Relaxed structures: Sc2GeSe

In Sc2GeSe, a fraction x of the Ge atoms was replaced by Sn. Every composition used one cell of 16 atoms with 4 of these sites, and the atoms and the lattice relaxed.

Sc2GeSe (R-3m), relaxed in PBEsol (VASP):
{"group": "R-3m", "cell": {"a": 3.82, "c": 19.085}, "sites": [["Ge", "3a", 0, 0, 0], ["Sc", "6c", 0, 0, 0.2532], ["Se", "3b", 0, 0, 0.5]]}

Sc4SnGeSe2 (P2/m), relaxed in PBEsol (VASP):
{"group": "P2/m", "cell": {"a": 6.742, "b": 3.839, "c": 6.888, "beta": 108.7}, "sites": [["Ge", "1a", 0, 0, 0], ["Sc", "2m", 0.2362, 0, 0.7424], ["Sc", "2n", 0.2385, 0.5, 0.2464], ["Se", "1f", 0, 0.5, 0.5], ["Se", "1g", 0.5, 0, 0.5], ["Sn", "1e", 0.5, 0.5, 0]]}

Sc2SnSe (R-3m), relaxed in PBEsol (VASP):
{"group": "R-3m", "cell": {"a": 3.703, "c": 21.89}, "sites": [["Sc", "6c", 0, 0, 0.239], ["Se", "3b", 0, 0, 0.5], ["Sn", "3a", 0, 0, 0]]}
